Relaxed structures: Yb4As2O

In Yb4As2O, every As atom was replaced by P, Sb or Bi. Each began in the structure of Yb4As2O, and the atoms and the lattice relaxed within its symmetry.

Yb4As2O (I4/mmm), unstable to distortion according to a learned potential, relaxed in HSE06 (VASP):
{"group": "I4/mmm", "cell": {"a": 4.475, "c": 15.195}, "sites": [["As", "4e", 0, 0, 0.3632], ["O", "2a", 0, 0, 0], ["Yb", "4c", 0, 0.5, 0], ["Yb", "4e", 0, 0, 0.1687]]}

Yb4As2O (I4/mmm), unstable to distortion according to a learned potential, relaxed in PBEsol (VASP):
{"group": "I4/mmm", "cell": {"a": 4.429, "c": 14.978}, "sites": [["As", "4e", 0, 0, 0.363], ["O", "2a", 0, 0, 0], ["Yb", "4c", 0, 0.5, 0], ["Yb", "4e", 0, 0, 0.1677]]}

Yb4As2O (I4/mmm), unstable to distortion according to a learned potential, relaxed in r2SCAN (VASP):
{"group": "I4/mmm", "cell": {"a": 4.455, "c": 15.089}, "sites": [["As", "4e", 0, 0, 0.3627], ["O", "2a", 0, 0, 0], ["Yb", "4c", 0, 0.5, 0], ["Yb", "4e", 0, 0, 0.168]]}

Yb4As2O (I4/mmm), unstable to distortion according to a learned potential, relaxed in vdW-DF2 (VASP):
{"group": "I4/mmm", "cell": {"a": 4.61, "c": 15.59}, "sites": [["As", "4e", 0, 0, 0.3624], ["O", "2a", 0, 0, 0], ["Yb", "4c", 0, 0.5, 0], ["Yb", "4e", 0, 0, 0.1694]]}

Yb4P2O (I4/mmm), unstable to distortion according to a learned potential, relaxed in PBEsol (VASP):
{"group": "I4/mmm", "cell": {"a": 4.377, "c": 14.624}, "sites": [["O", "2a", 0, 0, 0], ["P", "4e", 0, 0, 0.3643], ["Yb", "4c", 0, 0.5, 0], ["Yb", "4e", 0, 0, 0.17]]}

Yb4P2O (I4/mmm), unstable to distortion according to a learned potential, relaxed in r2SCAN (VASP):
{"group": "I4/mmm", "cell": {"a": 4.402, "c": 14.746}, "sites": [["O", "2a", 0, 0, 0], ["P", "4e", 0, 0, 0.3638], ["Yb", "4c", 0, 0.5, 0], ["Yb", "4e", 0, 0, 0.1701]]}

Yb4Sb2O (I4/mmm), unstable to distortion according to a learned potential, relaxed in HSE06 (VASP):
{"group": "I4/mmm", "cell": {"a": 4.634, "c": 16.079}, "sites": [["O", "2a", 0, 0, 0], ["Sb", "4e", 0, 0, 0.3606], ["Yb", "4c", 0, 0.5, 0], ["Yb", "4e", 0, 0, 0.1619]]}

Yb4Sb2O (I4/mmm), unstable to distortion according to a learned potential, relaxed in r2SCAN (VASP):
{"group": "I4/mmm", "cell": {"a": 4.616, "c": 15.97}, "sites": [["O", "2a", 0, 0, 0], ["Sb", "4e", 0, 0, 0.3601], ["Yb", "4c", 0, 0.5, 0], ["Yb", "4e", 0, 0, 0.161]]}

Yb4Bi2O (I4/mmm), unstable to distortion according to a learned potential, relaxed in HSE06 (VASP):
{"group": "I4/mmm", "cell": {"a": 4.667, "c": 16.217}, "sites": [["Bi", "4e", 0, 0, 0.3595], ["O", "2a", 0, 0, 0], ["Yb", "4c", 0, 0.5, 0], ["Yb", "4e", 0, 0, 0.1605]]}

Yb4Bi2O (I4/mmm), unstable to distortion according to a learned potential, relaxed in r2SCAN (VASP):
{"group": "I4/mmm", "cell": {"a": 4.643, "c": 16.085}, "sites": [["Bi", "4e", 0, 0, 0.359], ["O", "2a", 0, 0, 0], ["Yb", "4c", 0, 0.5, 0], ["Yb", "4e", 0, 0, 0.1597]]}

Yb4Bi2O (I4/mmm), unstable to distortion according to a learned potential, relaxed in vdW-DF2 (VASP):
{"group": "I4/mmm", "cell": {"a": 4.81, "c": 16.645}, "sites": [["Bi", "4e", 0, 0, 0.3588], ["O", "2a", 0, 0, 0], ["Yb", "4c", 0, 0.5, 0], ["Yb", "4e", 0, 0, 0.1602]]}

Yb4Sb2O (I4/mmm), held on the lattice of Yb4As2O, relaxed in HSE06 (VASP):
{"group": "I4/mmm", "cell": {"a": 4.475, "c": 15.196}, "sites": [["O", "2a", 0, 0, 0], ["Sb", "4e", 0, 0, 0.3585], ["Yb", "4c", 0, 0.5, 0], ["Yb", "4e", 0, 0, 0.1616]]}

Yb4Sb2O (I4/mmm), held on the lattice of Yb4As2O, relaxed in PBEsol (VASP):
{"group": "I4/mmm", "cell": {"a": 4.429, "c": 14.978}, "sites": [["O", "2a", 0, 0, 0], ["Sb", "4e", 0, 0, 0.3578], ["Yb", "4c", 0, 0.5, 0], ["Yb", "4e", 0, 0, 0.1603]]}

Yb4Sb2O (I4/mmm), held on the lattice of Yb4As2O, relaxed in r2SCAN (VASP):
{"group": "I4/mmm", "cell": {"a": 4.454, "c": 15.092}, "sites": [["O", "2a", 0, 0, 0], ["Sb", "4e", 0, 0, 0.358], ["Yb", "4c", 0, 0.5, 0], ["Yb", "4e", 0, 0, 0.1609]]}
